Relaxed structures: ScInN2

In ScInN2, every In atom was replaced by Al or Ga. Each began in the structure of ScInN2, and the atoms and the lattice relaxed within its symmetry.

ScInN2 (C2/m), relaxed in PBEsol (our DFT code):
{"group": "C2/m", "cell": {"a": 10.693, "b": 3.233, "c": 5.567, "beta": 99.21}, "sites": [["In", "4i", 0.1259, 0.5, 0.8715], ["N", "2a", 0, 0, 0], ["N", "2d", 0, 0.5, 0.5], ["N", "4i", 0.2462, 0.5, 0.2624], ["Sc", "4i", 0.1243, 0, 0.3733]]}

ScInN2 (C2/m), relaxed in mBEEF (VASP):
{"group": "C2/m", "cell": {"a": 10.751, "b": 3.253, "c": 5.615, "beta": 99.35}, "sites": [["In", "4i", 0.1259, 0.5, 0.8735], ["N", "2a", 0, 0, 0], ["N", "2d", 0, 0.5, 0.5], ["N", "4i", 0.2471, 0.5, 0.2597], ["Sc", "4i", 0.1243, 0, 0.3742]]}

ScAlN2 (C2/m), relaxed in PBEsol (our DFT code):
{"group": "C2/m", "cell": {"a": 10.026, "b": 3.022, "c": 5.259, "beta": 99.47}, "sites": [["Al", "4i", 0.127, 0.5, 0.8774], ["N", "2a", 0, 0, 0], ["N", "2d", 0, 0.5, 0.5], ["N", "4i", 0.2444, 0, 0.7693], ["Sc", "4i", 0.1252, 0, 0.3683]]}

ScAlN2 (C2/m), relaxed in mBEEF (VASP):
{"group": "C2/m", "cell": {"a": 10.051, "b": 3.031, "c": 5.293, "beta": 99.54}, "sites": [["Al", "4i", 0.1285, 0.5, 0.8792], ["N", "2a", 0, 0, 0], ["N", "2d", 0, 0.5, 0.5], ["N", "4i", 0.2435, 0, 0.7721], ["Sc", "4i", 0.1247, 0, 0.3674]]}

ScGaN2 (C2/m), relaxed in PBEsol (our DFT code):
{"group": "C2/m", "cell": {"a": 10.205, "b": 3.084, "c": 5.328, "beta": 98.87}, "sites": [["Ga", "4i", 0.1278, 0.5, 0.8736], ["N", "2a", 0, 0, 0], ["N", "2d", 0, 0.5, 0.5], ["N", "4i", 0.2463, 0, 0.7602], ["Sc", "4i", 0.1236, 0, 0.3653]]}

ScGaN2 (C2/m), held on the lattice of ScInN2, relaxed in PBEsol (our DFT code):
{"group": "C2/m", "cell": {"a": 10.693, "b": 3.233, "c": 5.567, "beta": 99.21}, "sites": [["Ga", "4i", 0.1339, 0.5, 0.876], ["N", "2a", 0, 0, 0], ["N", "2d", 0, 0.5, 0.5], ["N", "4i", 0.2489, 0, 0.7638], ["Sc", "4i", 0.1185, 0, 0.3584]]}

ScGaN2 (C2/m), held on the lattice of ScInN2, relaxed in r2SCAN (our DFT code):
{"group": "C2/m", "cell": {"a": 10.739, "b": 3.245, "c": 5.593, "beta": 99.35}, "sites": [["Ga", "4i", 0.1352, 0.5, 0.8773], ["N", "2a", 0, 0, 0], ["N", "2d", 0, 0.5, 0.5], ["N", "4i", 0.2489, 0, 0.7663], ["Sc", "4i", 0.1174, 0, 0.3575]]}

ScGaN2 (C2/m), held on the lattice of ScInN2, relaxed in mBEEF (VASP):
{"group": "C2/m", "cell": {"a": 10.75, "b": 3.253, "c": 5.614, "beta": 99.35}, "sites": [["Ga", "4i", 0.1344, 0.5, 0.8824], ["N", "2a", 0, 0, 0], ["N", "2d", 0, 0.5, 0.5], ["N", "4i", 0.2483, 0, 0.7652], ["Sc", "4i", 0.1184, 0, 0.3627]]}
